Relaxed structures: Tl3SbCl6

Hydrostatic pressure was applied to Tl3SbCl6. The atoms and the lattice relaxed at each pressure.

Tl3SbCl6 (Fm-3m), unstable to distortion according to a learned potential, relaxed in PBE (Quantum ESPRESSO):
{"group": "Fm-3m", "cell": {"a": 11.318}, "sites": [["Cl", "24e", 0, 0, 0.2347], ["Sb", "4a", 0, 0, 0], ["Tl", "4b", 0, 0, 0.5], ["Tl", "8c", 0.25, 0.25, 0.25]]}

Tl3SbCl6 (Fm-3m), at 1.5 GPa, relaxed in PBE (Quantum ESPRESSO):
{"group": "Fm-3m", "cell": {"a": 11.053}, "sites": [["Cl", "24e", 0, 0, 0.2374], ["Sb", "4a", 0, 0, 0], ["Tl", "4b", 0, 0, 0.5], ["Tl", "8c", 0.25, 0.25, 0.25]]}

Tl3SbCl6 (Fm-3m), at 3 GPa, relaxed in PBE (Quantum ESPRESSO):
{"group": "Fm-3m", "cell": {"a": 10.863}, "sites": [["Cl", "24e", 0, 0, 0.2392], ["Sb", "4a", 0, 0, 0], ["Tl", "4b", 0, 0, 0.5], ["Tl", "8c", 0.25, 0.25, 0.25]]}

Tl3SbCl6 (Fm-3m), at 6 GPa, relaxed in PBE (Quantum ESPRESSO):
{"group": "Fm-3m", "cell": {"a": 10.57}, "sites": [["Cl", "24e", 0, 0, 0.2416], ["Sb", "4a", 0, 0, 0], ["Tl", "4b", 0, 0, 0.5], ["Tl", "8c", 0.25, 0.25, 0.25]]}
